Computed properties of Na2ScInCl6 (R3)

This crystal was built from K2ScInBr6 (R3) by replacing K by Na, then replacing Br by Cl.

How was it computed?
We optimised the atoms and lattice with plane-wave r2SCAN in our DFT code, keeping the symmetry. We then ran the hybrid HSE06 (VASP) on the result. For comparison we relaxed it with PBEsol (our DFT code).

Computing times, on virtual CPUs of a shared AMD EPYC server
Method | k-points | One run
r2SCAN (our DFT code) | 4×4×4 | 45 s on 1 CPU
PBEsol (our DFT code) | 4×4×4 | 23 s on 1 CPU
r2SCAN+SOC (our DFT code) | 4×4×4 | 80 s on 1 CPU
B3PW91 (VASP) | 2×2×2 | not given
HSE06 (VASP) | 2×2×2 | not given
One run is the wall time to compute the 10-atom cell from scratch, at fixed geometry with those k-points, plus any analysis of its bands, orbitals and charges, which differs between methods.

Where are the atoms?
The crystal is trigonal (R3). Its primitive cell in POSCAR format:
Na2ScInCl6
1.0
3.491 2.0155 6.4059
-3.491 2.0155 6.4059
0 -4.0311 6.4059
Na Sc Cl In
2 1 6 1
Direct
0.9778 0.9778 0.9778
0.4979 0.4979 0.4979
0.3044 0.3044 0.3044
0.9328 0.2375 0.5361
0.2375 0.5361 0.9328
0.5361 0.9328 0.2375
0.3427 0.1301 0.6881
0.1301 0.6881 0.3427
0.6881 0.3427 0.1301
0.7811 0.7811 0.7811

What is known of its stability?
At 0 K, r2SCAN finds no imaginary vibration at the zone centre.

What does the calculation predict?
Property | Method and value
Band gap (eV) | r2SCAN gives 3.04, HSE06 gives 3.95, PBEsol gives 2.62
Formation energy (eV/atom) | r2SCAN gives −2.003, PBEsol gives −1.775
Volume per atom (Å³) | r2SCAN gives 27.04, PBEsol gives 26.60
Mean static permittivity | r2SCAN gives 10.2, PBEsol gives 10.5
Bulk modulus (GPa) | PBEsol gives 20

In r2SCAN the gap is indirect; the valence edge is mainly In s and Cl p; the conduction edge is mainly Sc d. Local-orbital LDA in the program CP2K has no result, as its relaxation didn't settle in 14 steps.